Computed properties of Zr5TiV2C4N4 (P2/m)

This crystal was derived from Ti3VC2N2 (R-3m; itself made from TiN by substitution) by replacing 83.3% of the Ti by Zr in an ordered pattern.

We optimised the atoms and lattice with plane-wave PBE in VASP, keeping the symmetry. For comparison we relaxed it with the machine-learned potential MACE-MPA-0.

Computing times, on virtual CPUs of a shared server
Method | k-points | One run
PBE (VASP) | 10×6×3 | 3.8 min on 6 CPUs
MACE-MPA-0 | n/a | 1 s on 1 CPU
One run is the wall time to compute the 16-atom cell from scratch, at fixed geometry with those k-points, plus any analysis of its bands, orbitals and charges, which differs between methods.

The density of states is a broadened average over interpolated bands, and can be 20% or more from the value at the Fermi level itself. The formation energy's elemental references include diamond-cubic C.

Property | PBE | MACE-MPA-0
Formation energy (eV/atom) | −1.188 | −1.168
Volume per atom (Å³) | 11.28 | 11.33
Bulk modulus (GPa) | n/a | 264
Density of states within 0.4 eV of E_F (states/eV per atom) | 0.39 | n/a

It has no band gap in PBE, and the states at the Fermi level are mainly V d, Zr d and Ti d.

At 0 K, MACE-MPA-0 finds no imaginary vibration in a supercell of 32 atoms. Its PBE energy of mixing from Ti3VC2N2 and Zr3VC2N2 in the R-3m structure is +24 meV/atom.

The crystal is monoclinic (P2/m). Its primitive cell in extended XYZ format, in Å:
16
Lattice="0 1.5913 -2.7561 -0.0009 -4.7709 -2.7545 -10.2934 1.5889 0.9173" pbc="T T T"
C -4.007 -0.003 -0.002
C -4.012 -1.588 -2.754
C -6.287 -3.179 -1.836
C -6.283 -0.002 -1.839
N -9.023 1.556 -0.939
N -9.046 -1.559 -0.9
N -1.272 -3.147 -3.654
N -1.248 -1.623 -0.937
Zr -7.61 -0.008 -0.005
Zr -7.6 -1.584 -2.752
Zr 0 0 0
Zr -2.685 -3.174 -1.832
Zr -2.694 -0.007 -1.842
Ti 0 -1.59 -2.755
V -5.147 1.59 -0.919
V -5.147 -1.591 -0.919